Relaxed structures: MnAsSe4

In MnAsSe4, a fraction x of the As atoms was replaced by P. Every composition used one cell of 12 atoms with 2 of these sites, and the atoms and the lattice relaxed.

MnAsSe4 (P-1), spin-polarized, relaxed in rVV10 (our DFT code):
{"group": "P-1", "cell": {"a": 3.657, "b": 6.15, "c": 6.443, "alpha": 81.69, "beta": 89.98, "gamma": 72.82}, "sites": [["As", "1f", 0.5, 0, 0.5], ["Mn", "1a", 0, 0, 0], ["Se", "2i", 0.1277, 0.7431, 0.3433], ["Se", "2i", 0.3797, 0.2423, 0.1183]]}

Mn2AsPSe8 (P-1), spin-polarized, relaxed in rVV10 (our DFT code):
{"group": "P-1", "cell": {"a": 6.2, "b": 7.226, "c": 7.285, "alpha": 60.27, "beta": 89.35, "gamma": 73.13}, "sites": [["As", "1b", 0, 0, 0.5], ["Mn", "1a", 0, 0, 0], ["Mn", "1c", 0, 0.5, 0], ["P", "1g", 0, 0.5, 0.5], ["Se", "2i", 0.2358, 0.2563, 0.8696], ["Se", "2i", 0.2434, 0.7475, 0.8843], ["Se", "2i", 0.2483, 0.7517, 0.3526], ["Se", "2i", 0.2494, 0.2714, 0.3532]]}

Mn2AsPSe8 (P-1), spin-polarized, relaxed in LDA (CP2K):
{"group": "P-1", "cell": {"a": 6.003, "b": 6.987, "c": 7.067, "alpha": 60.38, "beta": 89.38, "gamma": 73.19}, "sites": [["As", "1b", 0, 0, 0.5], ["Mn", "1a", 0, 0, 0], ["Mn", "1c", 0, 0.5, 0], ["P", "1g", 0, 0.5, 0.5], ["Se", "2i", 0.2373, 0.2567, 0.8685], ["Se", "2i", 0.2449, 0.7478, 0.883], ["Se", "2i", 0.2496, 0.7515, 0.3522], ["Se", "2i", 0.2505, 0.2717, 0.3527]]}

MnPSe4 (P-1), spin-polarized, relaxed in r2SCAN+rVV10 (our DFT code):
{"group": "P-1", "cell": {"a": 3.488, "b": 6.117, "c": 6.314, "alpha": 80.88, "beta": 73.99, "gamma": 90.0}, "sites": [["Mn", "1a", 0, 0, 0], ["P", "1e", 0.5, 0.5, 0], ["Se", "2i", 0.1181, 0.3635, 0.7635], ["Se", "2i", 0.3839, 0.1302, 0.2325]]}

MnPSe4 (P-1), spin-polarized, relaxed in rVV10 (our DFT code):
{"group": "P-1", "cell": {"a": 3.556, "b": 6.235, "c": 6.241, "alpha": 80.59, "beta": 73.48, "gamma": 90.0}, "sites": [["Mn", "1a", 0, 0, 0], ["P", "1e", 0.5, 0.5, 0], ["Se", "2i", 0.1208, 0.3609, 0.7578], ["Se", "2i", 0.3821, 0.128, 0.2363]]}

MnPSe4 (P-1), spin-polarized, relaxed in LDA (CP2K):
{"group": "P-1", "cell": {"a": 3.439, "b": 6.043, "c": 6.067, "alpha": 80.49, "beta": 89.99, "gamma": 73.48}, "sites": [["Mn", "1a", 0, 0, 0], ["P", "1f", 0.5, 0, 0.5], ["Se", "2i", 0.1218, 0.7564, 0.3609], ["Se", "2i", 0.3811, 0.2378, 0.1288]]}
